Mn4V2O13 (Fmmm)

The starting structure is that of V6O13 (Fmmm), with the V on one of its sites replaced by Mn.

Method
VASP relaxed the atoms and the lattice in PBE+U, with PBE PAW potentials (O, V_pv, Mn_pv), a 520 eV cutoff, Gaussian smearing of 0.05 eV, U = 3.25 eV on V d, U = 3.9 eV on Mn d and 6×6×6 k-points along the computed cell's own vectors. r2SCAN was run once at that geometry, with no U, from the same starting spins. The spins are collinear and spin–orbit coupling is left out, so no moment has an orbital part. An atom's moment is the part within a sphere round it, so the atoms' moments needn't add up to the cell's. In a test, such moments on V to Ni lay typically 0.2 to 0.4 μB from measured ordered moments. In a test, a search of spin orders like the one below ended with antiparallel spins for three in four known antiferromagnets, and with parallel ones for seven in eight ferromagnets.

Computing times, on virtual CPUs of a shared server
Method | k-points | Work | Runs | Total CPU time
PBE+U (VASP) | 6×6×6 | 1 cell of 19 atoms, relaxed | 5 | 4.6 h
r2SCAN (VASP) | 6×6×6 | 1 cell of 19 atoms, fixed geometry | 1 | 72 min
A total includes any relaxation, mostly from another method's geometry, and further runs for band edges, spin states, other properties or references, whose cells and meshes can differ.

A machine-learned potential finds that the relaxed structure, once disturbed, distorts and gains about 6 meV per atom or more. In a metal, r2SCAN tends to overstate moments. The PBE+U formation energy is against the pure elements, each relaxed by the same method but with no U on V or Mn. It includes the fitted corrections of Wang et al. (2021) that the Materials Project uses: −0.687 eV for each O, −1.700 eV for each V and −1.668 eV for each Mn. In a test on known compounds, such values lay typically 0.05 eV per atom from measured enthalpies, and over 0.18 in one case of ten. It doesn't show whether the crystal is stable against other compounds.

Structure
The crystal is orthorhombic (Fmmm). Its 19-atom cell in POSCAR format:
Mn4V2O13
1.0
3.8174 0 0
-1.9087 -6.0051 0
-1.9087 0 -9.5945
O V Mn
13 2 4
Direct
0.9417 0.6932 0.1901
0.7516 0.6932 0.8099
0.6802 0.3603 0
0.8783 0.351 0.4056
0.3199 0.6397 0
0.5273 0.649 0.4056
0.1217 0.649 0.5944
0.2051 0 0.4103
0.4727 0.351 0.5944
0 0 0
0.0583 0.3068 0.8099
0.7949 0 0.5897
0.2484 0.3068 0.1901
0.8503 0.7007 0
0.1497 0.2993 0
0.6625 0.7012 0.6238
0.0387 0.7012 0.3762
0.3375 0.2988 0.3762
0.9613 0.2988 0.6238

Spin moments in μB, in the same order of atoms:
PBE+U: −0.07 −0.07 −0.03 −0.17 −0.03 −0.17 −0.17 −0.32 −0.17 −0.02 −0.07 −0.32 −0.07 0.21 0.21 3.29 3.29 3.29 3.29
r2SCAN: 0.05 0.05 0.03 −0.07 0.03 −0.07 −0.07 −0.04 −0.07 0.02 0.05 −0.04 0.05 0.14 0.14 2.87 2.87 2.87 2.87

Results
Property | Method and value
Net spin moment of the 19-atom cell | PBE+U gives 12.00 μB, r2SCAN gives 12.00 μB
Formation energy | PBE+U gives −1.787 eV/atom
Volume | PBE+U gives 11.58 Å³ per atom

In PBE+U the state given has parallel spins, and no gap or one of under 0.1 eV. Its spins started with sizes of 3 μB on V and 5 μB on Mn. The crystal was first relaxed from a start with parallel spins, and two other patterns of signs were then tried at that geometry. The first state is the one given. The nearest other had antiparallel spins that cancel, and lay 80 meV per atom of Mn above it. An order that wasn't tried may lie lower. The relaxation kept the symmetry of the atoms and their starting spins. Any distortions of under 0.02 Å were then averaged out.